CGe3Si6 (Imm2)

This crystal was modelled from SnGe3Si6 (Imm2; itself made from Si by substitution) by replacing Sn by C.

The DFT code relaxed the cell in r2SCAN, with the DFT code's soft PAW datasets, plane waves to 500 eV, Gaussian smearing of 0.1 eV. A copy was also relaxed with the hybrid HSE06 and PBEsol.

Computing times, on virtual CPUs of a shared AMD EPYC server
Method | k-points | One run
r2SCAN | 8×8×8 | 2.1 min on 1 CPU
PBEsol | 8×8×8 | 83 s on 1 CPU
HSE06 | 8×8×8 | 61 s on 12 CPUs
One run is the wall time to compute the 10-atom cell from scratch, at fixed geometry with those k-points, plus any analysis of its bands, orbitals and charges, which differs between methods.

The formation energy's elemental references include diamond-cubic C.

The crystal is orthorhombic (Imm2). Its primitive cell in POSCAR format:
CGe3Si6
1.0
0 0 3.7602
0 -3.7595 0
13.3506 1.8798 1.8801
Si Ge C
6 3 1
Direct
0.2549 0.2451 0.4902
0.3063 0.6937 0.3875
0.6514 0.8486 0.6971
0.703 0.297 0.594
0.0443 0.4557 0.9115
0.4932 0.5068 0.0137
0.8599 0.6401 0.2802
0.0979 0.9021 0.8042
0.4395 0.0605 0.1211
0.8997 0.1003 0.2006

Band gap (eV): r2SCAN gives 0.15, HSE06 gives 0.48, PBEsol gives 0.00
Formation energy (eV/atom): r2SCAN gives 0.237, HSE06 gives 0.254, PBEsol gives 0.237
Volume per atom (Å³): r2SCAN gives 18.87, HSE06 gives 18.82, PBEsol gives 18.76
Bulk modulus (GPa): PBEsol gives 95

The r2SCAN gap is so narrow that the bands may be crossed or inverted. The tight-binding model GFN1-xTB disagrees on the volume per atom, giving 20.55 Å³.

At 0 K, r2SCAN finds no imaginary vibration at the zone centre. In r2SCAN it is unstable against its elements.